Relaxed structures: PbSn2HgTe4

The amount of In in PbSn2HgTe4 was varied, by putting it in place of one Sn atom (site 2 of 2) in cells of 32 and 16 atoms. In each cell the atoms and the lattice relaxed.

PbSn2HgTe4 (P2/m), relaxed in HSE06:
{"group": "P2/m", "cell": {"a": 7.761, "b": 4.469, "c": 7.769, "beta": 110.16}, "sites": [["Hg", "1f", 0, 0.5, 0.5], ["Pb", "1a", 0, 0, 0], ["Sn", "1e", 0.5, 0.5, 0], ["Sn", "1g", 0.5, 0, 0.5], ["Te", "2m", 0.2475, 0, 0.7423], ["Te", "2n", 0.257, 0.5, 0.2545]]}

PbSn2HgTe4 (P2/m), relaxed in HSEsol:
{"group": "P2/m", "cell": {"a": 7.651, "b": 4.422, "c": 7.666, "beta": 110.05}, "sites": [["Hg", "1f", 0, 0.5, 0.5], ["Pb", "1a", 0, 0, 0], ["Sn", "1e", 0.5, 0.5, 0], ["Sn", "1g", 0.5, 0, 0.5], ["Te", "2m", 0.2472, 0, 0.7419], ["Te", "2n", 0.2554, 0.5, 0.2561]]}

In substituting for Sn (site 2 of 2) in PbSn2HgTe4 (P2/m), 12.5% In, relaxed in r2SCAN:
{"group": "C2/m", "cell": {"a": 15.606, "b": 8.882, "c": 14.838, "beta": 98.82}, "sites": [["Hg", "8j", 0.1246, 0.249, 0.7489], ["In", "2c", 0, 0, 0.5], ["Pb", "4i", 0.123, 0.5, 0.2476], ["Pb", "4i", 0.1251, 0, 0.25], ["Sn", "2d", 0, 0.5, 0.5], ["Sn", "4f", 0.25, 0.25, 0.5], ["Sn", "4g", 0, 0.25, 0], ["Sn", "4i", 0.2491, 0, 0.9989], ["Te", "4i", 0.0654, 0.5, 0.8742], ["Te", "4i", 0.0659, 0, 0.8736], ["Te", "4i", 0.1828, 0, 0.6232], ["Te", "4i", 0.1846, 0.5, 0.6258], ["Te", "8j", 0.0634, 0.2447, 0.383], ["Te", "8j", 0.1857, 0.2516, 0.1206]]}

In substituting for Sn (site 2 of 2) in PbSn2HgTe4 (P2/m), 12.5% In, relaxed in PBEsol:
{"group": "C2/m", "cell": {"a": 15.379, "b": 8.794, "c": 14.608, "beta": 99.54}, "sites": [["Hg", "8j", 0.1246, 0.2489, 0.749], ["In", "2c", 0, 0, 0.5], ["Pb", "4i", 0.1244, 0.5, 0.2497], ["Pb", "4i", 0.1248, 0, 0.2498], ["Sn", "2d", 0, 0.5, 0.5], ["Sn", "4f", 0.25, 0.25, 0.5], ["Sn", "4g", 0, 0.2496, 0], ["Sn", "4i", 0.2499, 0, 0.0001], ["Te", "4i", 0.0656, 0.5, 0.874], ["Te", "4i", 0.0659, 0, 0.8736], ["Te", "4i", 0.1832, 0, 0.6242], ["Te", "4i", 0.1844, 0.5, 0.6259], ["Te", "8j", 0.0613, 0.2472, 0.3802], ["Te", "8j", 0.1885, 0.2506, 0.1221]]}

In substituting for Sn (site 2 of 2) in PbSn2HgTe4 (P2/m), 12.5% In, relaxed in HSE06:
{"group": "C2/m", "cell": {"a": 15.558, "b": 8.873, "c": 14.79, "beta": 98.83}, "sites": [["Hg", "8j", 0.1249, 0.2494, 0.749], ["In", "2c", 0, 0, 0.5], ["Pb", "4i", 0.1225, 0.5, 0.2462], ["Pb", "4i", 0.1252, 0, 0.2504], ["Sn", "2d", 0, 0.5, 0.5], ["Sn", "4f", 0.25, 0.25, 0.5], ["Sn", "4g", 0, 0.2501, 0], ["Sn", "4i", 0.2487, 0, 0.9978], ["Te", "4i", 0.0653, 0.5, 0.8732], ["Te", "4i", 0.0667, 0, 0.8726], ["Te", "4i", 0.1809, 0, 0.6234], ["Te", "4i", 0.1843, 0.5, 0.627], ["Te", "8j", 0.0624, 0.243, 0.3833], ["Te", "8j", 0.1862, 0.2519, 0.1213]]}

In substituting for Sn (site 2 of 2) in PbSn2HgTe4 (P2/m), 12.5% In, relaxed in HSEsol:
{"group": "C2/m", "cell": {"a": 15.338, "b": 8.783, "c": 14.595, "beta": 99.24}, "sites": [["Hg", "8j", 0.1247, 0.2495, 0.7492], ["In", "2c", 0, 0, 0.5], ["Pb", "4i", 0.1237, 0.5, 0.2483], ["Pb", "4i", 0.1249, 0, 0.2498], ["Sn", "2d", 0, 0.5, 0.5], ["Sn", "4f", 0.25, 0.25, 0.5], ["Sn", "4g", 0, 0.2493, 0], ["Sn", "4i", 0.2494, 0, 0.9994], ["Te", "4i", 0.0654, 0.5, 0.8731], ["Te", "4i", 0.0665, 0, 0.8727], ["Te", "4i", 0.1811, 0, 0.6238], ["Te", "4i", 0.1841, 0.5, 0.6268], ["Te", "8j", 0.061, 0.2445, 0.3815], ["Te", "8j", 0.1881, 0.2514, 0.1223]]}

In substituting for Sn (site 2 of 2) in PbSn2HgTe4 (P2/m), 25% In, relaxed in r2SCAN:
16
Lattice="-5.0526 0 -7.3556 0 8.9137 0 7.7176 -4.4569 0.0209" pbc="T T T"
Te 0.003 0 -5.484
Te 0.036 4.457 -5.494
Te 3.957 -2.253 -5.424
Te 3.957 2.253 -5.424
Sn 1.332 -2.228 -3.667
In -2.526 0 -3.678
Sn 1.332 2.228 -3.667
Sn -2.526 4.457 -3.678
Te -1.292 2.204 -1.91
Te 2.662 4.457 -1.85
Te -1.292 6.71 -1.91
Te 2.629 0 -1.84
Hg 3.859 -2.228 0.01
Pb 0 0 0
Hg 3.859 2.228 0.01
Pb 0 4.457 0

In substituting for Sn (site 2 of 2) in PbSn2HgTe4 (P2/m), 25% In, relaxed in PBEsol:
16
Lattice="-4.994 0 -7.2601 0 8.8098 0 7.6088 -4.4049 0.0339" pbc="T T T"
Te -0.012 0 -5.42
Te -3.701 2.183 -5.392
Te 0.018 4.405 -5.427
Te -3.701 6.627 -5.392
Sn 1.307 -2.202 -3.613
In -2.497 0 -3.63
Sn 1.307 2.202 -3.613
Sn -2.497 4.405 -3.63
Te 6.316 -2.222 -1.835
Te 2.596 0 -1.799
Te 6.316 2.222 -1.835
Te 2.627 4.405 -1.806
Hg 3.804 -2.202 0.017
Pb 0 0 0
Hg 3.804 2.202 0.017
Pb 0 4.405 0

In substituting for Sn (site 2 of 2) in PbSn2HgTe4 (P2/m), 25% In, relaxed in HSE06:
16
Lattice="-5.0538 0 -7.3219 0 8.9003 0 7.7043 -4.4502 0.0311" pbc="T T T"
Te -0.018 0 -5.465
Te 0.022 4.45 -5.475
Te 3.956 -2.253 -5.397
Te 3.956 2.253 -5.397
In -2.527 0 -3.661
Sn -2.527 4.45 -3.661
Sn 1.325 -2.225 -3.645
Sn 1.325 2.225 -3.645
Te -1.306 2.197 -1.894
Te -1.306 6.703 -1.894
Te 2.629 0 -1.816
Te 2.668 4.45 -1.826
Hg 3.852 -2.225 0.016
Pb 0 0 0
Hg 3.852 2.225 0.016
Pb 0 4.45 0

In substituting for Sn (site 2 of 2) in PbSn2HgTe4 (P2/m), 25% In, relaxed in HSEsol:
16
Lattice="-4.9906 0 -7.2338 0 8.7953 0 7.6021 -4.3976 0.0349" pbc="T T T"
Te -0.026 0 -5.403
Te -3.691 2.172 -5.37
Te 0.014 4.398 -5.413
Te -3.691 6.623 -5.37
Sn 1.306 -2.199 -3.599
In -2.495 0 -3.617
Sn 1.306 2.199 -3.599
Sn -2.495 4.398 -3.617
Te 6.303 -2.226 -1.829
Te 2.597 0 -1.786
Te 6.303 2.226 -1.829
Te 2.637 4.398 -1.796
Hg 3.801 -2.199 0.017
Pb 0 0 0
Hg 3.801 2.199 0.017
Pb 0 4.398 0
